Relaxed structures from a DFT study of Cd on In's site in InP (F-43m)

They can include metastable forms, forms that only their symmetry keeps from distorting, and reference structures, such as a clean host or a free molecule. Many lattices were held, and may come from another functional.

A supercell with the defect (1 Cd, 31 In and 32 P atoms, charge -1), relaxed in r2SCAN:
64
Lattice="0 11.8937 0 -11.8937 0 0 0 0 11.8937" pbc="T T T"
In -5.948 0 0.001
Cd -0.001 -0.001 0.001
In -8.935 2.959 0.027
In -5.948 5.946 0.001
In -0.001 5.947 0.001
In -2.961 8.933 0.027
P -10.413 1.481 1.479
P -4.452 1.487 1.485
P -7.429 4.465 1.485
P -1.485 4.454 1.485
P -10.406 7.442 1.485
P -4.463 7.431 1.485
P -7.44 10.409 1.485
P -1.479 10.415 1.479
In -8.935 0.025 2.961
In -11.869 2.959 2.961
In -5.946 2.968 2.97
In -8.925 5.948 2.97
In -2.97 5.944 2.97
In -5.95 8.924 2.97
In -0.027 8.933 2.961
In -2.961 11.867 2.961
P -7.429 1.487 4.463
P -1.485 1.487 4.452
P -10.406 4.465 4.463
P -4.458 4.461 4.458
P -7.434 7.436 4.458
P -1.485 7.431 4.463
P -10.407 10.409 4.452
P -4.463 10.408 4.462
In -5.947 -0.001 5.948
In -0.001 0 5.948
In -2.97 2.968 5.946
In -5.948 5.946 5.948
In -0.001 5.946 5.948
In -8.926 8.924 5.946
In -2.97 8.924 5.95
In -8.925 2.968 5.95
P -10.407 1.487 7.44
P -4.463 1.487 7.429
P -7.434 4.461 7.434
P -1.485 4.465 7.429
P -10.406 7.431 7.429
P -4.458 7.436 7.434
P -7.429 10.408 7.429
P -1.485 10.409 7.439
In -2.961 0.025 8.935
In -5.95 2.968 8.926
In -0.027 2.959 8.935
In -8.926 5.944 8.926
In -2.97 5.948 8.925
In -11.869 8.933 8.935
In -5.946 8.924 8.926
In -8.935 11.867 8.935
P -7.44 1.487 10.407
P -1.479 1.481 10.413
P -10.407 4.454 10.407
P -4.463 4.465 10.406
P -7.429 7.431 10.406
P -1.485 7.442 10.406
P -10.413 10.415 10.412
P -4.452 10.409 10.407
In -2.96 2.959 11.869
In -8.935 8.933 11.869

A supercell with the defect (1 Cd, 107 In and 108 P atoms, charge -1), relaxed in r2SCAN:
216
Lattice="0 17.8406 0 -17.8406 0 0 0 0 17.8406" pbc="T T T"
In -11.908 0 0
In -5.932 0.001 -0.001
Cd 0 0 0
In -14.883 2.958 0.029
In -8.92 2.97 0
In -11.892 5.949 0.003
In -5.95 5.95 -0.001
In 0 5.933 0
In -14.871 8.92 0
In -8.92 8.92 0.001
In -2.97 8.921 0
In -11.891 11.891 -0.001
In -5.949 11.892 0.002
In 0.001 11.909 -0.001
In -8.92 14.871 0
In -2.958 14.883 0.027
P -16.361 1.48 1.482
P -10.411 1.486 1.486
P -4.449 1.487 1.486
P -1.486 4.449 1.486
P -13.375 4.466 1.486
P -7.433 4.459 1.487
P -16.355 7.43 1.486
P -10.405 7.436 1.489
P -4.458 7.433 1.487
P -13.382 10.408 1.487
P -7.436 10.405 1.488
P -1.485 10.411 1.485
P -16.354 13.392 1.486
P -10.408 13.383 1.487
P -4.465 13.376 1.484
P -13.392 16.354 1.486
P -7.43 16.356 1.485
P -1.48 16.361 1.48
In -14.881 0.028 2.959
In -8.92 0 2.97
In -17.812 2.959 2.959
In -11.898 2.974 2.975
In -5.937 2.966 2.966
In -14.867 5.942 2.974
In -8.919 5.944 2.973
In -2.966 5.938 2.966
In -11.896 8.922 2.973
In -5.944 8.919 2.972
In 0 8.921 2.97
In -14.875 11.903 2.966
In -8.921 11.897 2.972
In -2.973 11.9 2.973
In -11.903 14.875 2.966
In -5.942 14.868 2.973
In -0.027 14.883 2.958
In -2.958 17.814 2.958
P -1.486 1.487 4.449
P -16.354 16.355 4.449
P -13.374 1.485 4.467
P -7.432 1.487 4.458
P -16.356 4.467 4.467
P -10.406 4.461 4.461
P -4.458 4.459 4.459
P -13.38 7.434 4.461
P -7.432 7.433 4.46
P -1.487 7.433 4.458
P -16.353 10.408 4.458
P -10.407 10.408 4.46
P -4.459 10.407 4.459
P -13.382 13.382 4.458
P -7.433 13.381 4.46
P -1.484 13.376 4.465
P -10.408 16.354 4.458
P -4.465 16.357 4.465
In -11.891 0.001 5.95
In -5.949 -0.002 5.949
In 0.001 0.001 5.932
In -14.866 2.974 5.942
In -8.919 2.972 5.945
In -2.966 2.966 5.937
In -11.894 5.946 5.947
In -5.944 5.944 5.944
In 0.001 5.95 5.95
In -14.868 8.922 5.945
In -8.92 8.921 5.945
In -2.972 8.92 5.944
In -11.896 11.897 5.944
In -5.945 11.895 5.945
In -0.002 11.892 5.949
In -14.875 14.875 5.937
In -8.921 14.868 5.944
In -2.973 14.868 5.941
P -16.355 1.486 7.43
P -10.405 1.488 7.436
P -4.458 1.487 7.432
P -13.38 4.46 7.435
P -7.433 4.46 7.433
P -1.487 4.458 7.432
P -16.352 7.436 7.436
P -10.406 7.434 7.434
P -4.46 7.433 7.432
P -13.38 10.408 7.433
P -7.433 10.408 7.433
P -1.488 10.405 7.436
P -16.353 13.382 7.432
P -10.407 13.381 7.432
P -4.459 13.381 7.433
P -13.382 16.354 7.433
P -7.436 16.352 7.436
P -1.485 16.356 7.43
In -14.871 0 8.92
In -8.92 -0.001 8.92
In -2.97 0 8.92
In -11.897 2.972 8.923
In -5.944 2.972 8.919
In 0 2.97 8.92
In -14.869 5.944 8.923
In -8.921 5.945 8.921
In -2.973 5.944 8.919
In -11.896 8.92 8.921
In -5.945 8.921 8.92
In -0.001 8.92 8.92
In -14.868 11.896 8.919
In -8.92 11.895 8.92
In -2.972 11.897 8.921
In -11.896 14.868 8.919
In -5.944 14.868 8.921
In 0 14.871 8.92
P -13.383 1.486 10.409
P -7.436 1.488 10.405
P -1.486 1.486 10.411
P -16.354 4.458 10.409
P -10.408 4.46 10.408
P -4.461 4.461 10.406
P -13.381 7.432 10.408
P -7.434 7.434 10.406
P -1.489 7.436 10.405
P -16.352 10.404 10.405
P -10.406 10.407 10.407
P -4.46 10.408 10.407
P -13.38 13.38 10.406
P -7.432 13.381 10.407
P -1.487 13.383 10.408
P -16.355 16.355 10.411
P -10.405 16.352 10.405
P -4.458 16.354 10.408
In -5.949 0.001 11.891
In 0 0 11.908
In -14.876 2.965 11.905
In -8.923 2.972 11.897
In -2.974 2.974 11.898
In -11.898 5.943 11.898
In -5.947 5.946 11.894
In -0.003 5.949 11.892
In -14.869 8.918 11.897
In -8.921 8.92 11.896
In -2.973 8.922 11.896
In -11.894 11.894 11.894
In -5.944 11.897 11.896
In 0.001 11.891 11.891
In -14.867 14.866 11.898
In -8.919 14.868 11.896
In -2.966 14.875 11.903
In -11.892 17.838 11.892
P -16.356 1.485 13.393
P -10.409 1.486 13.383
P -4.467 1.485 13.374
P -13.383 4.457 13.383
P -7.435 4.46 13.38
P -1.485 4.466 13.375
P -16.354 7.432 13.383
P -10.408 7.432 13.381
P -4.461 7.434 13.38
P -13.38 10.406 13.38
P -7.433 10.408 13.38
P -1.487 10.408 13.382
P -16.356 13.374 13.374
P -10.406 13.38 13.38
P -4.458 13.382 13.382
P -13.375 16.355 13.375
P -7.432 16.354 13.382
P -1.486 16.354 13.392
In -8.92 0 14.871
In -2.959 0.028 14.881
In -11.905 2.965 14.876
In -5.942 2.974 14.866
In -0.029 2.958 14.883
In -14.876 5.936 14.876
In -8.923 5.943 14.869
In -2.975 5.942 14.866
In -11.897 8.918 14.869
In -5.945 8.922 14.868
In 0 8.92 14.871
In -14.866 11.898 14.866
In -8.919 11.896 14.868
In -2.966 11.903 14.875
In -17.812 14.882 14.881
In -11.898 14.866 14.867
In -5.937 14.875 14.875
In -14.883 17.811 14.883
P -13.393 1.485 16.356
P -7.43 1.486 16.355
P -1.482 1.48 16.361
P -16.356 4.448 16.356
P -10.409 4.458 16.354
P -4.467 4.467 16.356
P -13.383 7.431 16.354
P -7.436 7.436 16.352
P -1.486 7.43 16.355
P -16.355 10.41 16.355
P -10.405 10.404 16.352
P -4.458 10.408 16.353
P -13.374 13.374 16.356
P -7.432 13.382 16.353
P -1.486 13.392 16.354
P -16.361 16.359 16.361
P -10.411 16.355 16.355
P -4.449 16.355 16.354
In -2.959 2.959 17.812
In -14.881 14.882 17.812

A supercell with the defect (1 Cd, 31 In and 32 P atoms, charge -1), relaxed in HSE06 with r2SCAN's correction to the forces for the k-mesh:
64
Lattice="0 11.8446 0 -11.8446 0 0 0 0 11.8446" pbc="T T T"
In -5.923 0 0.001
In -8.896 2.948 0.026
In -5.923 5.921 0
In -0.001 5.922 0.001
In -2.951 8.894 0.026
Cd -0.002 11.843 0.002
P -10.364 1.481 1.479
P -4.434 1.481 1.479
P -7.397 4.447 1.48
P -1.479 4.436 1.479
P -10.364 7.411 1.48
P -4.446 7.399 1.48
P -7.409 10.366 1.479
P -1.481 10.364 1.481
In -8.896 0.025 2.95
In -11.82 2.949 2.95
In -5.921 2.957 2.958
In -8.888 5.923 2.958
In -2.958 5.92 2.958
In -5.926 8.887 2.957
In -0.026 8.894 2.951
In -2.951 11.819 2.951
P -7.397 1.482 4.445
P -1.479 1.481 4.434
P -10.362 4.447 4.445
P -4.44 4.442 4.44
P -7.403 7.405 4.44
P -1.48 7.399 4.446
P -10.364 10.366 4.434
P -4.446 10.364 4.446
In -5.923 0 5.923
In -0.001 0 5.923
In -8.888 2.956 5.926
In -2.958 2.957 5.921
In -5.923 5.922 5.923
In 0 5.921 5.923
In -8.888 8.887 5.921
In -2.957 8.887 5.925
P -10.363 1.481 7.409
P -4.445 1.482 7.397
P -7.403 4.442 7.403
P -1.48 4.447 7.397
P -10.363 7.399 7.397
P -4.44 7.405 7.403
P -7.397 10.364 7.397
P -1.479 10.366 7.409
In -2.95 0.025 8.896
In -0.026 2.949 8.896
In -5.926 2.956 8.888
In -8.889 5.919 8.889
In -2.958 5.923 8.888
In -11.82 8.894 8.896
In -5.921 8.887 8.889
In -8.896 11.818 8.896
P -7.409 1.481 10.364
P -1.479 1.481 10.363
P -10.364 4.436 10.364
P -4.445 4.447 10.363
P -7.398 7.399 10.363
P -1.479 7.411 10.363
P -10.363 10.365 10.363
P -4.434 10.366 10.364
In -2.95 2.949 11.82
In -8.896 8.894 11.82

A supercell with the defect (1 Cd, 31 In and 32 P atoms, charge -1), relaxed in PBEsol with r2SCAN's correction to the forces for the k-mesh:
64
Lattice="0 11.8636 0 -11.8636 0 0 0 0 11.8636" pbc="T T T"
Cd 0 0 0
In -8.914 2.948 0.03
In -5.932 5.933 0.001
In 0 5.93 0
In -2.95 8.912 0.027
In -5.932 11.862 0
P -10.397 1.467 1.468
P -4.44 1.483 1.481
P -1.481 4.442 1.481
P -7.411 4.453 1.481
P -10.38 7.423 1.481
P -4.45 7.415 1.481
P -7.423 10.384 1.481
P -1.465 10.399 1.465
In -8.914 0.026 2.953
In -11.838 2.951 2.953
In -5.931 2.961 2.962
In -8.902 5.933 2.963
In -2.962 5.93 2.962
In -5.935 8.903 2.962
In -0.027 8.913 2.95
In -2.951 11.837 2.951
P -1.481 1.483 4.44
P -4.446 4.449 4.446
P -7.413 7.417 4.446
P -1.481 7.414 4.45
P -10.379 10.381 4.44
P -4.45 10.384 4.45
P -7.412 1.485 4.451
P -10.38 4.453 4.452
In -5.932 0.001 5.933
In -8.905 2.96 5.938
In -2.962 2.961 5.931
In -5.932 5.93 5.932
In -0.001 5.933 5.932
In -8.902 8.9 5.931
In -2.962 8.903 5.934
In 0 11.862 5.932
P -10.382 1.482 7.424
P -4.451 1.485 7.412
P -7.415 4.449 7.415
P -1.481 4.453 7.41
P -10.379 7.413 7.412
P -4.446 7.417 7.414
P -7.41 10.382 7.41
P -1.481 10.383 7.422
In -2.952 0.026 8.913
In -0.03 2.948 8.914
In -5.937 2.96 8.905
In -8.905 5.926 8.905
In -2.963 5.933 8.902
In -11.839 8.911 8.914
In -5.931 8.9 8.902
In -8.914 11.833 8.914
P -7.424 1.481 10.381
P -1.468 1.467 10.397
P -10.381 4.438 10.382
P -4.451 4.453 10.38
P -7.412 7.413 10.38
P -1.481 7.423 10.38
P -10.397 10.397 10.396
P -4.439 10.381 10.38
In -2.953 2.951 11.838
In -8.914 8.912 11.839
